Computed properties of Nb4C3Hf (P63/mmc)

Nb4C3Hf was derived from Nb4C3Si (P63/mmc) by replacing Si by Hf.

How was it computed?
Structure relaxed by PBEsol in the program GPAW. Relaxed separately: the machine-learned potential PET-OMat-S.

Computing times, on virtual CPUs of a shared server
Method | k-points | One run
PBEsol (GPAW) | 12×12×2 | 2.7 min on 8 CPUs
PET-OMat-S | n/a | under 1 s on 1 CPU
One run is the wall time to compute the 16-atom cell from scratch, at fixed geometry with those k-points, plus any analysis of its bands, orbitals and charges, which differs between methods.

The density of states is a broadened average over interpolated bands, and can be 20% or more from the value at the Fermi level itself. The formation energy's elemental references include diamond-cubic C.

Where are the atoms?
The crystal is hexagonal (P63/mmc). Its primitive cell in extended XYZ format, in Å:
16
Lattice="0 2.7027 1.5604 0 -2.7027 1.5604 25.3624 0 0" pbc="T T T"
C 0 0 0
C 12.681 0 0
C 22.748 -0.901 1.56
C 2.614 0.901 1.56
C 10.067 0.901 1.56
C 15.295 -0.901 1.56
Hf 19.022 0.901 1.56
Hf 6.341 -0.901 1.56
Nb 24.045 0.901 1.56
Nb 1.318 -0.901 1.56
Nb 11.364 -0.901 1.56
Nb 13.999 0.901 1.56
Nb 21.568 0 0
Nb 3.794 0 0
Nb 8.887 0 0
Nb 16.475 0 0

What does the calculation predict?
Formation energy (eV/atom): PBEsol gives −0.543, PET-OMat-S gives −0.455
Volume per atom (Å³): PBEsol gives 13.37, PET-OMat-S gives 13.92
Bulk modulus (GPa): PET-OMat-S gives 198
Density of states within 0.4 eV of E_F (states/eV per atom): PBEsol gives 0.57

It has no band gap in PBEsol, and the states at the Fermi level are mainly Nb d and Hf d.

What is known of its stability?
At 0 K, PET-OMat-S finds no imaginary vibration in a supercell of 64 atoms.